HFeSe2 (P-1)

This crystal was derived from HFeO2 (Cmcm) by replacing O by Se.

Method
Structure relaxed by PBEsol in the program VASP. Also run on that structure: r2SCAN (VASP).

Computing times, on virtual CPUs of a shared server
Method | k-points | One run
PBEsol (VASP) | 6×5×4 | 5.3 min on 12 CPUs
r2SCAN (VASP) | 6×5×4 | 55 min on 8 CPUs
One run is the wall time to compute the 16-atom cell from scratch, at fixed geometry with those k-points, plus any analysis of its bands, orbitals and charges, which differs between methods.

To within 0.02 Å, the relaxed crystal has the higher symmetry P21/m. A machine-learned potential finds that this structure, once disturbed, distorts and gains at least 46 meV per atom. The relaxed crystal lies within 0.1 Å of the higher symmetry Cmcm. In a test of crystals so near a higher symmetry, about one in twenty had stopped over 1 meV per atom short of its minimum. The density of states is a broadened average over interpolated bands, and can be 20% or more from the value at the Fermi level itself. Bulk HFeSe2 was computed with one antiparallel order, which can lower its symmetry. At its relaxed geometry under PBEsol, the parallel order ends within 15 meV per magnetic atom, so the true order is left open.

Properties
Property | Method and value
Formation energy (eV/atom) | PBEsol gives −0.099
Volume per atom (Å³) | PBEsol gives 15.97
Density of states within 0.4 eV of E_F (states/eV per atom) | PBEsol gives 0.71, r2SCAN gives 0.40

It has no band gap in PBEsol, and the states at the Fermi level are mainly Fe d.

Structure
The crystal is triclinic (P-1). Its primitive cell in POSCAR format:
HFeSe2
1.0
-3.5043 0.0028 -4.6252
-3.5046 0.0049 4.6278
-1.7607 7.8814 0.0025
H Se Fe
4 8 4
Direct
0 0 0
0.7499 0.25 0.0001
0.5 0.5 0
0.2501 0.75 0.9999
0.5169 0.7672 0.4328
0.4831 0.2328 0.5672
0.4161 0.666 0.8326
0.5839 0.334 0.1674
0.0169 0.2672 0.4328
0.9831 0.7328 0.5672
0.916 0.1661 0.8327
0.084 0.8339 0.1673
0.7141 0.9631 0.6442
0.2859 0.0369 0.3558
0.214 0.463 0.6442
0.786 0.537 0.3558